Relaxed structures: FeCoNi2B4

In FeCoNi2B4, every Fe atom was replaced by Mn, Pd or Pt. Each began in the structure of FeCoNi2B4, and the atoms and the lattice relaxed within its symmetry.

FeCoNi2B4 (Pm), relaxed in PBEsol (VASP):
{"group": "Pm", "cell": {"a": 3.891, "b": 2.986, "c": 5.3, "beta": 90.9}, "sites": [["B", "1a", 0.1171, 0, 0.0352], ["B", "1a", 0.3743, 0, 0.5308], ["B", "1b", 0.626, 0.5, 0.4719], ["B", "1b", 0.8821, 0.5, 0.962], ["Co", "1b", 0.1231, 0.5, 0.3179], ["Fe", "1a", 0.8772, 0, 0.6807], ["Ni", "1a", 0.6197, 0, 0.1769], ["Ni", "1b", 0.3805, 0.5, 0.8246]]}

FeCoNi2B4 (Pm), relaxed in LDA (SIESTA):
{"group": "Pm", "cell": {"a": 3.865, "b": 2.969, "c": 5.256, "beta": 90.87}, "sites": [["B", "1a", 0.1178, 0, 0.0353], ["B", "1a", 0.3734, 0, 0.5316], ["B", "1b", 0.6273, 0.5, 0.4715], ["B", "1b", 0.8811, 0.5, 0.9614], ["Co", "1b", 0.1233, 0.5, 0.3177], ["Fe", "1a", 0.877, 0, 0.6809], ["Ni", "1a", 0.6199, 0, 0.1769], ["Ni", "1b", 0.3803, 0.5, 0.8247]]}

MnCoNi2B4 (Pm), spin-polarized, relaxed in PBEsol (VASP):
{"group": "Pm", "cell": {"a": 3.936, "b": 2.977, "c": 5.293, "beta": 90.9}, "sites": [["B", "1a", 0.1183, 0, 0.0367], ["B", "1a", 0.3762, 0, 0.5291], ["B", "1b", 0.6196, 0.5, 0.4698], ["B", "1b", 0.8867, 0.5, 0.9638], ["Co", "1b", 0.1228, 0.5, 0.3209], ["Mn", "1a", 0.8742, 0, 0.6791], ["Ni", "1a", 0.6208, 0, 0.176], ["Ni", "1b", 0.3814, 0.5, 0.8246]]}

MnCoNi2B4 (Pm), spin-polarized, relaxed in LDA (SIESTA):
{"group": "Pm", "cell": {"a": 3.907, "b": 2.953, "c": 5.262, "beta": 90.84}, "sites": [["B", "1a", 0.119, 0, 0.0369], ["B", "1a", 0.3754, 0, 0.53], ["B", "1b", 0.6209, 0.5, 0.4691], ["B", "1b", 0.8854, 0.5, 0.9635], ["Co", "1b", 0.1229, 0.5, 0.3202], ["Mn", "1a", 0.8745, 0, 0.6796], ["Ni", "1a", 0.6205, 0, 0.176], ["Ni", "1b", 0.3813, 0.5, 0.8247]]}

PdCoNi2B4 (Pm), relaxed in LDA (SIESTA):
{"group": "Pm", "cell": {"a": 3.942, "b": 2.984, "c": 5.583, "beta": 91.08}, "sites": [["B", "1a", 0.129, 0, 0.952], ["B", "1a", 0.3747, 0, 0.4881], ["B", "1b", 0.605, 0.5, 0.5496], ["B", "1b", 0.8882, 0.5, 0.0136], ["Co", "1b", 0.1198, 0.5, 0.6868], ["Ni", "1a", 0.6227, 0, 0.8261], ["Ni", "1b", 0.38, 0.5, 0.1629], ["Pd", "1a", 0.8805, 0, 0.3209]]}

PtCoNi2B4 (Pm), relaxed in LDA (SIESTA):
{"group": "Pm", "cell": {"a": 3.921, "b": 3.018, "c": 5.641, "beta": 90.55}, "sites": [["B", "1a", 0.1268, 0, 0.9513], ["B", "1a", 0.3735, 0, 0.4915], ["B", "1b", 0.6106, 0.5, 0.5528], ["B", "1b", 0.8841, 0.5, 0.0147], ["Co", "1b", 0.1202, 0.5, 0.6889], ["Ni", "1a", 0.6217, 0, 0.8255], ["Ni", "1b", 0.3803, 0.5, 0.1524], ["Pt", "1a", 0.8829, 0, 0.3229]]}
